Crystal record: W2PtCo2Si4 (P3m1)

This crystal was modelled from W2RuNi2Si4 (P3m1; itself made from NiSi2 by substitution) by replacing Ni by Co, then replacing Ru by Pt.

Structure relaxed by r2SCAN in our DFT code. Relaxed separately: the hybrid HSE06 (our DFT code) and PBEsol (our DFT code).

Computing times, on virtual CPUs of a shared AMD EPYC server
Method | k-points | One run
r2SCAN (our DFT code) | 10×10×4 | 83 s on 1 CPU
PBEsol (our DFT code) | 10×10×4 | 47 s on 1 CPU
SCAN (VASP) | 10×10×4 | not given
TASK (VASP) | 10×10×4 | not given
HSE06 (our DFT code) | 10×10×4 | 65 s on 8 CPUs
HSE03+SOC (our DFT code) | 10×10×4 | 6.1 min on 16 CPUs
One run is the wall time to compute the 9-atom cell from scratch, at fixed geometry with those k-points, plus any analysis of its bands, orbitals and charges, which differs between methods.

A machine-learned potential finds that this structure, once disturbed, distorts and gains at least 77 meV per atom. The properties listed below are for a state with no moment on Co. HSE06 tends to make a metal's bands too wide and its moments too large, so a GGA is often nearer to measurement. The density of states is a broadened average over interpolated bands, and can be 20% or more from the value at the Fermi level itself.

The crystal is trigonal (P3m1). Its primitive cell in POSCAR format:
W2PtCo2Si4
1.0
3.8761 0 0
-1.938 3.3568 0
0 0 10.0498
Si Co Pt W
4 2 1 2
Direct
0.6667 0.3333 0.8902
0 0 0.7362
0.3333 0.6667 0.5882
0 0 0.2571
0.6667 0.3333 0.6608
0.3333 0.6667 0.3531
0 0 0.9789
0.6667 0.3333 0.4251
0.3333 0.6667 0.1104

Formation energy (eV/atom): r2SCAN gives −0.088, HSE06 gives 0.001, PBEsol gives −0.192
Volume per atom (Å³): r2SCAN gives 14.53, HSE06 gives 14.38, PBEsol gives 14.43
Bulk modulus (GPa): r2SCAN gives 214, PBEsol gives 214
Density of states at E_F (states/eV per atom): r2SCAN gives 0.50, HSE06 gives 0.28, PBEsol gives 0.53

It has no band gap in r2SCAN. It has none in HSE06 or HSE03+SOC either.

At 0 K, PBEsol finds no imaginary vibration at the zone centre, though the machine-learned potential PET-OMat-S finds it unstable, with imaginary vibration in a supercell of 36 atoms (down to 60i cm⁻¹).